Crystal record: CsGeClBr2 (P4mm)

The starting structure is a calculated one, made by putting other elements into a structure from the Materials Project or the Crystallography Open Database and relaxing it with the learned potential PET-OMat.

PBEsol: plane-wave DFT (VASP), gave the structure
HSE06: hybrid DFT (VASP), at the PBEsol geometry
MACE-MPA-0: machine-learned potential, relaxed for itself

Computing times, on virtual CPUs of a shared Intel Xeon server
Method | k-points | One run
PBEsol (VASP) | 5×5×5 | not given
r2SCAN (GPAW) | 5×5×5 | 8.2 min on 2 CPUs
TM (VASP) | 5×5×5 | not given
HSE06 (VASP) | 3×3×3 | not given
MACE-MPA-0 | n/a | under 1 s on 1 CPU
One run is the wall time to compute the 5-atom cell from scratch, at fixed geometry with those k-points, plus any analysis of its bands, orbitals and charges, which differs between methods.

The formation energy's elemental references include the Br2 molecule.

Band gap (eV): PBEsol gives 0.51, HSE06 gives 1.00
Formation energy (eV/atom): PBEsol gives −1.310, MACE-MPA-0 gives −1.344
Volume per atom (Å³): PBEsol gives 31.93, MACE-MPA-0 gives 35.83
Harmonic-mean electron mass (m_e): PBEsol gives 0.100
Harmonic-mean hole mass (m_e): PBEsol gives 0.06

In PBEsol the gap is direct; the valence edge is mainly Br p and Ge s; the conduction edge is mainly Ge p.

At 0 K, MACE-MPA-0 finds it unstable, with imaginary vibration at the zone centre (down to 74i cm⁻¹).

data_CsGeClBr2
_symmetry_space_group_name_H-M 'P4mm'
_symmetry_Int_Tables_number 99
_cell_length_a 5.474
_cell_length_b 5.474
_cell_length_c 5.328
_cell_angle_alpha 90
_cell_angle_beta 90
_cell_angle_gamma 90
loop_
_atom_site_label
_atom_site_fract_x
_atom_site_fract_y
_atom_site_fract_z
Cl1 0 0 0.0342
Ge1 0 0 0.4793
Br1 0 0.5 0.5087
Cs1 0.5 0.5 0.0064

Ge has 4 Br at 2.74 and 2 Cl at 2.37 to 2.96 Å.